Orthorhombic CaCr2Ge2 from first principles

The starting structure is that of BaRu2Ge2 (Fddd), with Ru replaced by Cr, and Ba replaced by Ca.

Method
VASP relaxed the atoms and the lattice in PBE, with PBE PAW potentials (Ca_pv, Cr_pv, Ge_d), a 520 eV cutoff, Gaussian smearing of 0.1 eV and 6×6×6 k-points along the computed cell's own vectors. The spins are collinear and spin–orbit coupling is left out, so no moment has an orbital part. An atom's moment is the part within a sphere round it, so the atoms' moments needn't add up to the cell's. In a test, such moments on V to Ni lay typically 0.2 to 0.4 μB from measured ordered moments. In a test, a search of spin orders like the one below ended with antiparallel spins for three in four known antiferromagnets, and with parallel ones for seven in eight ferromagnets.

Computing times, on virtual CPUs of a shared server
Method | k-points | Work | Runs | Total CPU time
PBE (VASP) | 6×6×6 | 1 cell of 10 atoms, relaxed | 11 | 8.1 h
A total includes any relaxation, mostly from another method's geometry, and further runs for band edges, spin states, other properties or references, whose cells and meshes can differ.

The PBE formation energy is against the pure elements, each relaxed by the same method, and has no fitted corrections. In a test on known compounds, such values lay typically 0.05 eV per atom from measured enthalpies, and over 0.18 in one case of ten. It doesn't show whether the crystal is stable against other compounds.

Results
Net spin moment of the 10-atom cell: PBE gives 0.00 μB
Formation energy: PBE gives −0.056 eV/atom
Volume: PBE gives 19.77 Å³ per atom

In PBE the state given has antiparallel spins that cancel, and no gap or one of under 0.1 eV. Its spins started with sizes of 3 μB on Cr. The crystal was first relaxed from a start with parallel spins, and two other patterns of signs were then tried at that geometry. The lower lay 6 meV per atom of Cr below the first state, so it was relaxed in its turn and is the one given. The first had parallel spins, with a net moment of 9.30 μB for this cell. So small a difference leaves the true order open. The relaxation kept the symmetry of the atoms and their starting spins. Any distortions of under 0.02 Å were then averaged out.

Structure
The crystal is orthorhombic (Fddd). Its 10-atom cell in JSON:
{"lattice_angstrom": [[0.0, 5.202, 6.2742], [3.0285, 0.0, 6.2742], [3.0285, 5.202, 0.0]], "species": ["Ca", "Ca", "Cr", "Cr", "Cr", "Cr", "Ge", "Ge", "Ge", "Ge"], "fractional": [[0.5, 0.5, 0.5], [0.75, 0.75, 0.75], [0.8999, 0.8999, 0.1001], [0.1001, 0.1001, 0.8999], [0.1499, 0.1499, 0.3501], [0.3501, 0.3501, 0.1499], [0.2085, 0.7915, 0.2085], [0.7915, 0.2085, 0.7915], [0.0415, 0.4585, 0.0415], [0.4585, 0.0415, 0.4585]]}

Spin moments in μB, in the same order of atoms:
PBE: 0.00 0.00 2.53 −2.53 2.53 −2.53 0.00 0.00 0.00 0.00